Relaxed structures: MoWSi4

Films of MoWSi4 with (100) faces were cut to different thicknesses. Each has the bulk's composition, and bare surfaces. Indices refer to the conventional cell of the ordered crystal (Cmmm). On the tetragonal axes of the simpler crystal in which Mo and W aren't told apart, (100) is of the type {110}. The in-plane lattice was held at the bulk's, and all atoms relaxed.

The (100) surface of MoWSi4 (Cmmm), 4.5 Å film, relaxed in PBEsol (VASP):
12
Lattice="4.5243 0 0 0 7.8215 0 0 0 15.259" pbc="T T F"
Si 2.262 2.618 6.412
Si 2.262 5.203 6.412
Si 0 1.262 6.53
Mo 0 3.911 6.546
Si 0 6.559 6.53
W 2.262 0 6.691
W 2.262 3.911 8.568
Mo 0 0 8.713
Si 0 2.649 8.729
Si 0 5.173 8.729
Si 2.262 1.292 8.847
Si 2.262 6.529 8.847

The (100) surface of MoWSi4 (Cmmm), 6.8 Å film, relaxed in PBEsol (VASP):
18
Lattice="4.5243 0 0 0 7.8215 0 0 0 17.518" pbc="T T F"
Si 0 1.278 6.483
Si 2.262 2.63 6.489
Si 2.262 5.191 6.489
Si 0 6.543 6.483
W 2.262 0 6.606
Mo 0 3.911 6.596
Mo 0 0 8.759
Si 2.262 1.29 8.759
Si 0 2.622 8.759
W 2.262 3.911 8.759
Si 0 5.199 8.759
Si 2.262 6.532 8.759
W 2.262 0 10.912
Mo 0 3.911 10.922
Si 0 1.278 11.035
Si 2.262 2.63 11.029
Si 2.262 5.191 11.029
Si 0 6.543 11.035

The (100) surface of MoWSi4 (Cmmm), 9.0 Å film, relaxed in PBEsol (VASP):
24
Lattice="4.5243 0 0 0 7.8215 0 0 0 19.777" pbc="T T F"
Si 0 1.263 6.478
Si 2.262 2.642 6.477
Si 2.262 5.179 6.477
Si 0 6.559 6.478
W 2.262 0 6.604
Mo 0 3.911 6.601
Si 2.262 1.294 8.744
Si 0 2.613 8.741
Si 0 5.209 8.741
Si 2.262 6.527 8.744
Mo 0 0 8.781
W 2.262 3.911 8.771
W 2.262 0 11.005
Si 0 1.298 11.036
Si 2.262 2.616 11.033
Mo 0 3.911 10.996
Si 2.262 5.205 11.033
Si 0 6.523 11.036
Mo 0 0 13.176
W 2.262 3.911 13.173
Si 2.262 1.269 13.3
Si 0 2.648 13.299
Si 0 5.173 13.299
Si 2.262 6.553 13.3
